Magnetic moments of Ag2Fe2Si2O7 (Ama2)

The starting structure is that of Na2Zn2Si2O7 (Ama2), with Zn replaced by Fe, and Na replaced by Ag.

VASP relaxed the atoms and the lattice in PBE+U, with PBE PAW potentials (O, Si, Fe_pv, Ag), a 520 eV cutoff, Gaussian smearing of 0.05 eV, U = 5.3 eV on Fe d and 2×5×5 k-points along the computed cell's own vectors. r2SCAN was run once at that geometry, with no U, from the same starting spins. The spins are collinear and spin–orbit coupling is left out, so no moment has an orbital part. An atom's moment is the part within a sphere round it, so the atoms' moments needn't add up to the cell's. In a test, such moments on V to Ni lay typically 0.2 to 0.4 μB from measured ordered moments. In a test, a search of spin orders like the one below ended with antiparallel spins for three in four known antiferromagnets, and with parallel ones for seven in eight ferromagnets.

Computing times, on virtual CPUs of a shared server
Method | k-points | Work | Runs | Total CPU time
PBE+U (VASP) | 2×5×5 | 1 cell of 26 atoms, relaxed | 9 | 11 h
r2SCAN (VASP) | 2×5×5 | 1 cell of 26 atoms, fixed geometry | 1 | 1.8 h
A total includes any relaxation, mostly from another method's geometry, and further runs for band edges, spin states, other properties or references, whose cells and meshes can differ.

The PBE+U formation energy is against the pure elements, each relaxed by the same method but with no U on Fe. It includes the fitted corrections of Wang et al. (2021) that the Materials Project uses: −0.687 eV for each O and −2.256 eV for each Fe. In a test on known compounds, such values lay typically 0.05 eV per atom from measured enthalpies, and over 0.18 in one case of ten. It doesn't show whether the crystal is stable against other compounds.

The crystal is orthorhombic (Ama2). Its 26-atom cell in fractional coordinates:
a, b, c = 13.876, 5.596, 5.596 Å; α, β, γ = 125°, 90°, 90°
O 0.3665 0.7052 0.6316
O 0.6335 0.6316 0.7052
O 0.1335 0.7052 0.6316
O 0.8665 0.6316 0.7052
O 0.4378 0.4712 0.9021
O 0.5622 0.9021 0.4712
O 0.0622 0.4712 0.9021
O 0.9378 0.9021 0.4712
O 0.373 0.114 0.3482
O 0.627 0.3482 0.114
O 0.127 0.114 0.3482
O 0.873 0.3482 0.114
O 0.75 0.7949 0.4349
O 0.25 0.4349 0.7949
Si 0.3587 0.432 0.6622
Si 0.6413 0.6622 0.432
Si 0.1413 0.432 0.6622
Si 0.8587 0.6622 0.432
Fe 0.4188 0.7536 0.3378
Fe 0.5812 0.3378 0.7536
Fe 0.0812 0.7536 0.3378
Fe 0.9188 0.3378 0.7536
Ag 0.25 0.0699 0.9955
Ag 0.75 0.9955 0.0699
Ag 0.5 0.0685 0.0685
Ag 0 0.0685 0.0685

Spin moments in μB, in the same order of atoms:
PBE+U: 0.03 −0.03 −0.03 0.03 0.00 0.00 0.00 0.00 0.02 −0.02 −0.02 0.02 0.00 0.00 0.01 −0.01 −0.01 0.01 3.72 −3.72 −3.72 3.72 0.00 0.00 0.00 0.00
r2SCAN: 0.06 −0.06 −0.06 0.06 0.01 −0.01 −0.01 0.01 0.04 −0.04 −0.04 0.04 0.00 0.00 0.01 −0.01 −0.01 0.01 3.59 −3.59 −3.59 3.59 0.00 0.00 0.00 0.00

Property | Method and value
Net spin moment of the 26-atom cell | PBE+U gives 0.00 μB, r2SCAN gives 0.00 μB
Formation energy | PBE+U gives −2.012 eV/atom
Volume | PBE+U gives 13.69 Å³ per atom

In PBE+U the state given has antiparallel spins that cancel, and a gap at the computed k-points. Its spins started with sizes of 5 μB on Fe. The crystal was first relaxed from a start with parallel spins, and two other patterns of signs were then tried at that geometry. The lower lay 5 meV per atom of Fe below the first state, so it was relaxed in its turn and is the one given. The first had parallel spins, with a net moment of 16.00 μB for this cell. So small a difference leaves the true order open. The relaxation kept the symmetry of the atoms and their starting spins. Any distortions of under 0.02 Å were then averaged out.